Relaxed structures: Sn2PbGeSe2Te2

Biaxial strain was applied to Sn2PbGeSe2Te2 in the (001) plane. Positive strain is tensile. Indices refer to the conventional cell of the ordered crystal (Pm). The atoms and the rest of the lattice relaxed, so that the only stress is the imposed one.

Sn2PbGeSe2Te2 (Pm), relaxed in LDA (VASP):
{"group": "Pm", "cell": {"a": 4.485, "b": 4.217, "c": 11.515, "beta": 90.14}, "sites": [["Ge", "1b", 0.8578, 0.5, 0.1113], ["Pb", "1a", 0.0994, 0, 0.9027], ["Se", "1a", 0.5098, 0, 0.137], ["Se", "1b", 0.5336, 0.5, 0.8643], ["Sn", "1a", 0.4438, 0, 0.3794], ["Sn", "1b", 0.551, 0.5, 0.6296], ["Te", "1a", 0.0167, 0, 0.6341], ["Te", "1b", 0.9879, 0.5, 0.3416]]}

Sn2PbGeSe2Te2 (Pm), -1.6% biaxial strain in the (001) plane, relaxed in r2SCAN+rVV10 (our DFT code):
{"group": "Pm", "cell": {"a": 4.598, "b": 4.179, "c": 11.861, "beta": 90.05}, "sites": [["Ge", "1a", 0.8574, 0, 0.883], ["Pb", "1b", 0.1049, 0.5, 0.1029], ["Se", "1a", 0.5302, 0, 0.1393], ["Se", "1b", 0.5132, 0.5, 0.8597], ["Sn", "1a", 0.5622, 0, 0.3673], ["Sn", "1b", 0.4301, 0.5, 0.6254], ["Te", "1a", 0.9864, 0, 0.66], ["Te", "1b", 0.0154, 0.5, 0.3624]]}

Sn2PbGeSe2Te2 (Pm), -1.6% biaxial strain in the (001) plane, relaxed in rVV10 (our DFT code):
{"group": "Pm", "cell": {"a": 4.622, "b": 4.304, "c": 12.178, "beta": 90.08}, "sites": [["Ge", "1a", 0.8458, 0, 0.8807], ["Pb", "1b", 0.1215, 0.5, 0.1051], ["Se", "1a", 0.5528, 0, 0.136], ["Se", "1b", 0.4922, 0.5, 0.8634], ["Sn", "1a", 0.5789, 0, 0.3641], ["Sn", "1b", 0.4093, 0.5, 0.6295], ["Te", "1a", 0.9617, 0, 0.6563], ["Te", "1b", 0.0378, 0.5, 0.3648]]}

Sn2PbGeSe2Te2 (Pm), -1.6% biaxial strain in the (001) plane, relaxed in LDA (VASP):
{"group": "Pm", "cell": {"a": 4.414, "b": 4.149, "c": 11.63, "beta": 90.77}, "sites": [["Ge", "1b", 0.8607, 0.5, 0.111], ["Pb", "1a", 0.0839, 0, 0.9028], ["Se", "1a", 0.5038, 0, 0.1391], ["Se", "1b", 0.534, 0.5, 0.8622], ["Sn", "1a", 0.4746, 0, 0.3826], ["Sn", "1b", 0.5307, 0.5, 0.6297], ["Te", "1a", 0.0124, 0, 0.6341], ["Te", "1b", 0, 0.5, 0.3385]]}

Sn2PbGeSe2Te2 (Pm), -0.8% biaxial strain in the (001) plane, relaxed in r2SCAN+rVV10 (our DFT code):
{"group": "Pm", "cell": {"a": 4.636, "b": 4.213, "c": 11.826, "beta": 90.19}, "sites": [["Ge", "1a", 0.8563, 0, 0.8828], ["Pb", "1b", 0.1088, 0.5, 0.1029], ["Se", "1a", 0.5278, 0, 0.1387], ["Se", "1b", 0.5163, 0.5, 0.8605], ["Sn", "1a", 0.5668, 0, 0.3671], ["Sn", "1b", 0.4242, 0.5, 0.6268], ["Te", "1a", 0.9859, 0, 0.6592], ["Te", "1b", 0.0138, 0.5, 0.362]]}

Sn2PbGeSe2Te2 (Pm), -0.8% biaxial strain in the (001) plane, relaxed in rVV10 (our DFT code):
{"group": "Pm", "cell": {"a": 4.66, "b": 4.339, "c": 12.131, "beta": 90.29}, "sites": [["Ge", "1a", 0.8463, 0, 0.8808], ["Pb", "1b", 0.1225, 0.5, 0.1051], ["Se", "1a", 0.5476, 0, 0.1353], ["Se", "1b", 0.4976, 0.5, 0.864], ["Sn", "1a", 0.5812, 0, 0.3641], ["Sn", "1b", 0.4067, 0.5, 0.6308], ["Te", "1a", 0.9639, 0, 0.6557], ["Te", "1b", 0.0342, 0.5, 0.3642]]}

Sn2PbGeSe2Te2 (Pm), -0.8% biaxial strain in the (001) plane, relaxed in LDA (VASP):
{"group": "Pm", "cell": {"a": 4.449, "b": 4.183, "c": 11.565, "beta": 90.4}, "sites": [["Ge", "1b", 0.8588, 0.5, 0.111], ["Pb", "1a", 0.0944, 0, 0.9027], ["Se", "1a", 0.5061, 0, 0.1381], ["Se", "1b", 0.5355, 0.5, 0.8636], ["Sn", "1a", 0.4542, 0, 0.3811], ["Sn", "1b", 0.5438, 0.5, 0.6297], ["Te", "1a", 0.0161, 0, 0.6337], ["Te", "1b", 0.9911, 0.5, 0.3401]]}

Sn2PbGeSe2Te2 (Pm), +0.8% biaxial strain in the (001) plane, relaxed in r2SCAN+rVV10 (our DFT code):
{"group": "Pm", "cell": {"a": 4.711, "b": 4.281, "c": 11.751, "beta": 90.45}, "sites": [["Ge", "1a", 0.854, 0, 0.8828], ["Pb", "1b", 0.1157, 0.5, 0.1026], ["Se", "1a", 0.5221, 0, 0.1379], ["Se", "1b", 0.523, 0.5, 0.8616], ["Sn", "1a", 0.5744, 0, 0.3671], ["Sn", "1b", 0.4147, 0.5, 0.6287], ["Te", "1a", 0.9869, 0, 0.6582], ["Te", "1b", 0.0092, 0.5, 0.361]]}

Sn2PbGeSe2Te2 (Pm), +0.8% biaxial strain in the (001) plane, relaxed in rVV10 (our DFT code):
{"group": "Pm", "cell": {"a": 4.735, "b": 4.409, "c": 12.029, "beta": 90.58}, "sites": [["Ge", "1a", 0.8465, 0, 0.8816], ["Pb", "1b", 0.1254, 0.5, 0.1042], ["Se", "1a", 0.5372, 0, 0.1345], ["Se", "1b", 0.5085, 0.5, 0.8648], ["Sn", "1a", 0.5845, 0, 0.3645], ["Sn", "1b", 0.4026, 0.5, 0.632], ["Te", "1a", 0.9698, 0, 0.6554], ["Te", "1b", 0.0254, 0.5, 0.363]]}

Sn2PbGeSe2Te2 (Pm), +0.8% biaxial strain in the (001) plane, relaxed in LDA (VASP):
{"group": "Pm", "cell": {"a": 4.521, "b": 4.25, "c": 11.466, "beta": 90.11}, "sites": [["Ge", "1a", 0.8564, 0, 0.8887], ["Pb", "1b", 0.1042, 0.5, 0.0969], ["Se", "1a", 0.5311, 0, 0.1351], ["Se", "1b", 0.5138, 0.5, 0.864], ["Sn", "1a", 0.5578, 0, 0.3706], ["Sn", "1b", 0.4346, 0.5, 0.622], ["Te", "1a", 0.9856, 0, 0.6573], ["Te", "1b", 0.0165, 0.5, 0.3654]]}

Sn2PbGeSe2Te2 (Pm), +1.6% biaxial strain in the (001) plane, relaxed in r2SCAN+rVV10 (our DFT code):
{"group": "Pm", "cell": {"a": 4.748, "b": 4.315, "c": 11.708, "beta": 90.56}, "sites": [["Ge", "1a", 0.8528, 0, 0.8832], ["Pb", "1b", 0.1189, 0.5, 0.102], ["Se", "1a", 0.5188, 0, 0.1375], ["Se", "1b", 0.5267, 0.5, 0.8621], ["Sn", "1a", 0.5775, 0, 0.3673], ["Sn", "1b", 0.4107, 0.5, 0.6293], ["Te", "1a", 0.9884, 0, 0.6581], ["Te", "1b", 0.0062, 0.5, 0.3605]]}

Sn2PbGeSe2Te2 (Pm), +1.6% biaxial strain in the (001) plane, relaxed in rVV10 (our DFT code):
{"group": "Pm", "cell": {"a": 4.772, "b": 4.444, "c": 11.973, "beta": 90.69}, "sites": [["Ge", "1a", 0.8464, 0, 0.8823], ["Pb", "1b", 0.1271, 0.5, 0.1034], ["Se", "1a", 0.5321, 0, 0.1342], ["Se", "1b", 0.5139, 0.5, 0.8652], ["Sn", "1a", 0.5859, 0, 0.3649], ["Sn", "1b", 0.4008, 0.5, 0.6323], ["Te", "1a", 0.9732, 0, 0.6555], ["Te", "1b", 0.0207, 0.5, 0.3624]]}

Sn2PbGeSe2Te2 (Pm), +1.6% biaxial strain in the (001) plane, relaxed in LDA (VASP):
{"group": "Pm", "cell": {"a": 4.557, "b": 4.284, "c": 11.417, "beta": 90.32}, "sites": [["Ge", "1a", 0.8546, 0, 0.8891], ["Pb", "1b", 0.1086, 0.5, 0.0962], ["Se", "1a", 0.5284, 0, 0.1346], ["Se", "1b", 0.5179, 0.5, 0.8648], ["Sn", "1a", 0.5632, 0, 0.3709], ["Sn", "1b", 0.4275, 0.5, 0.623], ["Te", "1a", 0.9848, 0, 0.6566], ["Te", "1b", 0.015, 0.5, 0.3648]]}

Sn2PbGeSe2Te2 (Pm), +1.6% biaxial strain in the (001) plane, other dimensions held, relaxed in r2SCAN+rVV10 (our DFT code):
{"group": "Pm", "cell": {"a": 4.748, "b": 4.315, "c": 11.79, "beta": 90.34}, "sites": [["Ge", "1a", 0.8523, 0, 0.8821], ["Pb", "1b", 0.1196, 0.5, 0.1033], ["Se", "1a", 0.5201, 0, 0.1377], ["Se", "1b", 0.5253, 0.5, 0.8617], ["Sn", "1a", 0.5768, 0, 0.3662], ["Sn", "1b", 0.4115, 0.5, 0.6305], ["Te", "1a", 0.988, 0, 0.6582], ["Te", "1b", 0.0064, 0.5, 0.3603]]}

Sn2PbGeSe2Te2 (Pm), +1.6% biaxial strain in the (001) plane, other dimensions held, relaxed in rVV10 (our DFT code):
{"group": "Pm", "cell": {"a": 4.772, "b": 4.444, "c": 12.079, "beta": 90.44}, "sites": [["Ge", "1a", 0.8433, 0, 0.8808], ["Pb", "1b", 0.1305, 0.5, 0.1052], ["Se", "1a", 0.5365, 0, 0.1343], ["Se", "1b", 0.5096, 0.5, 0.8649], ["Sn", "1a", 0.5878, 0, 0.3634], ["Sn", "1b", 0.3989, 0.5, 0.6338], ["Te", "1a", 0.9699, 0, 0.6553], ["Te", "1b", 0.0235, 0.5, 0.3624]]}

Sn2PbGeSe2Te2 (Pm), +1.6% biaxial strain in the (001) plane, other dimensions held, relaxed in LDA (VASP):
{"group": "Pm", "cell": {"a": 4.557, "b": 4.284, "c": 11.515, "beta": 90.13}, "sites": [["Ge", "1b", 0.8536, 0.5, 0.1122], ["Pb", "1a", 0.1103, 0, 0.9021], ["Se", "1a", 0.5156, 0, 0.1357], ["Se", "1b", 0.5308, 0.5, 0.8653], ["Sn", "1a", 0.4284, 0, 0.3758], ["Sn", "1b", 0.5619, 0.5, 0.6305], ["Te", "1a", 0.0157, 0, 0.6351], ["Te", "1b", 0.9838, 0.5, 0.3434]]}
